Cu2AuSn (Fm-3m)

Cu2AuSn was built from Ni2AuSn (Fm-3m; itself made from Ni2CuSn by substitution) by replacing Ni by Cu.

Method
Structure relaxed by PBE in the program GPAW. Relaxed separately: the machine-learned potential SevenNet-l3i5.

Computing times, on virtual CPUs of a shared server
Method | k-points | One run
PBE (GPAW) | 11×11×11 | 58 s on 2 CPUs
r2SCAN (VASP) | 11×11×11 | not given
SevenNet-l3i5 | n/a | under 1 s on 1 CPU
One run is the wall time to compute the 4-atom cell from scratch, at fixed geometry with those k-points, plus any analysis of its bands, orbitals and charges, which differs between methods.

A machine-learned potential finds that this structure, once disturbed, distorts and gains at least 43 meV per atom. The density of states is a broadened average over interpolated bands, and can be 20% or more from the value at the Fermi level itself. The Fermi velocity is from interpolated bands, which at times puts it 10 to 20% too low.

Properties
Method | Formation energy (eV/atom) | Volume per atom (Å³) | Density of states at E_F (states/eV per atom) | Mean Fermi velocity (10⁵ m/s)
PBE | 0.013 | 16.40 | 0.27 | 10.6
SevenNet-l3i5 | 0.004 | 16.19 | n/a | n/a

It has no band gap in PBE.

Stability
At 0 K, SevenNet-l3i5 finds it unstable against strain.

Structure
{"space_group": "Fm-3m (No. 225)", "abc_angstrom": [6.402, 6.402, 6.402], "angles": [90, 90, 90], "sites": [["Cu", "8c", 0.25, 0.25, 0.25], ["Sn", "4b", 0, 0, 0.5], ["Au", "4a", 0, 0, 0]]}